Relaxed structures: Sr3Sc4O9

In Sr3Sc4O9, every Sr atom was replaced by Ca, Ba or Pb. Each began in the structure of Sr3Sc4O9, and the atoms and the lattice relaxed within its symmetry.

Sr3Sc4O9 (R3), relaxed in PBEsol (VASP):
{"group": "R3", "cell": {"a": 5.649, "c": 23.548}, "sites": [["O", "9b", 0.0133, 0.5765, 0.0301], ["O", "9b", 0.1051, 0.335, 0.9185], ["O", "9b", 0.1135, 0.7727, 0.4769], ["Sc", "3a", 0, 0, 0.3033], ["Sc", "3a", 0, 0, 0.4277], ["Sc", "3a", 0, 0, 0.742], ["Sc", "3a", 0, 0, 0.8673], ["Sr", "3a", 0, 0, 0.0001], ["Sr", "3a", 0, 0, 0.1689], ["Sr", "3a", 0, 0, 0.5755]]}

Sr3Sc4O9 (R3), relaxed in r2SCAN (VASP):
{"group": "R3", "cell": {"a": 5.686, "c": 23.671}, "sites": [["O", "9b", 0.0128, 0.5742, 0.0298], ["O", "9b", 0.1064, 0.3348, 0.9185], ["O", "9b", 0.1146, 0.7731, 0.4766], ["Sc", "3a", 0, 0, 0.3033], ["Sc", "3a", 0, 0, 0.4279], ["Sc", "3a", 0, 0, 0.7419], ["Sc", "3a", 0, 0, 0.8673], ["Sr", "3a", 0, 0, 0.0003], ["Sr", "3a", 0, 0, 0.1689], ["Sr", "3a", 0, 0, 0.5774]]}

Ca3Sc4O9 (R3), relaxed in PBEsol (VASP):
{"group": "R3", "cell": {"a": 5.506, "c": 23.4}, "sites": [["Ca", "3a", 0, 0, 0.1739], ["Ca", "3a", 0, 0, 0.5641], ["Ca", "3a", 0, 0, 0.9954], ["O", "9b", 0.0182, 0.6155, 0.0318], ["O", "9b", 0.0717, 0.3357, 0.9189], ["O", "9b", 0.0772, 0.7393, 0.4789], ["Sc", "3a", 0, 0, 0.3037], ["Sc", "3a", 0, 0, 0.428], ["Sc", "3a", 0, 0, 0.7404], ["Sc", "3a", 0, 0, 0.8675]]}

Ca3Sc4O9 (R3), relaxed in r2SCAN (VASP):
{"group": "R3", "cell": {"a": 5.541, "c": 23.539}, "sites": [["Ca", "3a", 0, 0, 0.0048], ["Ca", "3a", 0, 0, 0.436], ["Ca", "3a", 0, 0, 0.826], ["O", "9b", 0.0025, 0.4058, 0.4144], ["O", "9b", 0.0047, 0.5932, 0.8544], ["O", "9b", 0.0699, 0.7184, 0.3016], ["Sc", "3a", 0, 0, 0.1324], ["Sc", "3a", 0, 0, 0.2596], ["Sc", "3a", 0, 0, 0.5719], ["Sc", "3a", 0, 0, 0.6963]]}

Ba3Sc4O9 (R-3), relaxed in r2SCAN (VASP):
{"group": "R-3", "cell": {"a": 5.803, "c": 23.858}, "sites": [["Ba", "3b", 0, 0, 0.5], ["Ba", "6c", 0, 0, 0.0788], ["O", "9d", 0, 0.5, 0.5], ["O", "18f", 0.0111, 0.5328, 0.9438], ["Sc", "6c", 0, 0, 0.2179], ["Sc", "6c", 0, 0, 0.3423]]}

Pb3Sc4O9 (R3), unstable to distortion according to a learned potential, relaxed in r2SCAN (VASP):
{"group": "R3", "cell": {"a": 5.74, "c": 23.584}, "sites": [["O", "9b", 0.0048, 0.4517, 0.4154], ["O", "9b", 0.0068, 0.5224, 0.8554], ["O", "9b", 0.1166, 0.7675, 0.3028], ["Pb", "3a", 0, 0, 0.43], ["Pb", "3a", 0, 0, 0.8293], ["Pb", "3a", 0, 0, 0.999], ["Sc", "3a", 0, 0, 0.1336], ["Sc", "3a", 0, 0, 0.2592], ["Sc", "3a", 0, 0, 0.5718], ["Sc", "3a", 0, 0, 0.6947]]}

Ba3Sc4O9 (R3), held on the lattice of Sr3Sc4O9, relaxed in PBEsol (VASP):
{"group": "R3", "cell": {"a": 5.649, "c": 23.548}, "sites": [["Ba", "3a", 0, 0, 0.4149], ["Ba", "3a", 0, 0, 0.8363], ["Ba", "3a", 0, 0, 0.9935], ["O", "9b", 0, 0.5002, 0.4149], ["O", "9b", 0.0086, 0.4969, 0.8581], ["O", "9b", 0.1638, 0.8218, 0.305], ["Sc", "3a", 0, 0, 0.1328], ["Sc", "3a", 0, 0, 0.2562], ["Sc", "3a", 0, 0, 0.5736], ["Sc", "3a", 0, 0, 0.697]]}

Ba3Sc4O9 (started in R3), held on the lattice of Sr3Sc4O9, relaxed in r2SCAN (VASP):
{"group": "R-3", "cell": {"a": 5.686, "c": 23.671}, "sites": [["Ba", "3b", 0, 0, 0.5], ["Ba", "6c", 0, 0, 0.0779], ["O", "9d", 0, 0.5, 0.5], ["O", "18f", 0.0095, 0.5253, 0.9435], ["Sc", "6c", 0, 0, 0.2177], ["Sc", "6c", 0, 0, 0.3415]]}
